Cu5Ni2 (I4/mmm)

Cu5Ni2 was derived from Pd5Ni2 (I4/mmm) by replacing Pd by Cu.

How was it computed?
The geometry is from r2SCAN (500 eV cutoff) under symmetry constraints. Values from the hybrid HSE06, PBEsol and the machine-learned potential PET-OMat-S follow a separate relaxation.

Computing times, on virtual CPUs of a shared AMD EPYC server
Method | k-points | One run
r2SCAN | 13×13×13 | 2.2 min on 2 CPUs
PBEsol | 13×13×13 | 1.9 min on 1 CPU
r2SCAN (second run) | 13×13×13 | 62 s on 2 CPUs
HSE06 | 11×11×11 | 83 s on 16 CPUs
PET-OMat-S | n/a | under 1 s on 1 CPU
PBEsol+DMFT (w2dynamics) | 14×14×14 | not given
One run is the wall time to compute the 7-atom cell from scratch, at fixed geometry with those k-points, plus any analysis of its bands, orbitals and charges, which differs between methods. DMFT's k-points and times are for primitive cells, which can have fewer atoms, and one run covers its bands and all the iterations of its loop.

r2SCAN tends to overstate a metal's moments. HSE06 tends to make a metal's bands too wide and its moments too large, so a GGA is often nearer to measurement. The density of states is a broadened average over interpolated bands, and can be 20% or more from the value at the Fermi level itself. The spins were started parallel, and another order may lie lower.

Where are the atoms?
The crystal is tetragonal (I4/mmm). Its primitive cell in extended XYZ format, in Å:
7
Lattice="0 -2.5044 0 -2.5044 0 0 1.2522 -1.2522 -12.4561" pbc="T T T"
Ni -1.252 -1.252 -5.402
Ni 0 -2.504 -7.054
Cu 0 0 0
Cu -1.252 -1.252 -8.833
Cu 0 -2.504 -3.624
Cu -1.252 -1.252 -1.813
Cu 0 -2.504 -10.644

What does the calculation predict?
Property | r2SCAN | HSE06 | PBEsol | PET-OMat-S
Formation energy (eV/atom) | 0.017 | 0.020 | 0.009 | 0.009
Spin moment per atom (μB) | 0.18 | 0.24 | 0.11 | n/a
Volume per atom (Å³) | 11.16 | 11.70 | 11.02 | 11.46
Bulk modulus (GPa) | 177 | n/a | 184 | 158
Density of states at E_F (states/eV per atom) | 0.57 | 0.28 | 0.74 | n/a
Shear modulus (GPa) | 70 | n/a | 69 | 61
Debye temperature from elasticity (K) | 410 | n/a | 408 | 385
Highest phonon at Γ (cm⁻¹) | n/a | n/a | 286 | 274

It has no band gap in r2SCAN, and the states at the Fermi level are mainly Ni d. It has none in HSE06 either. Dynamical mean-field theory (PBEsol+DMFT in w2dynamics; U = 8.5 eV and J = 0.93 eV on Ni d) describes the paramagnet at 600 K. Such results depend on U and J. The paramagnet is a Fermi liquid. It has a mass enhancement of 1.7 and no large unscreened d moment.

What is known of its stability?
At 0 K, PBEsol finds no imaginary vibration at the zone centre.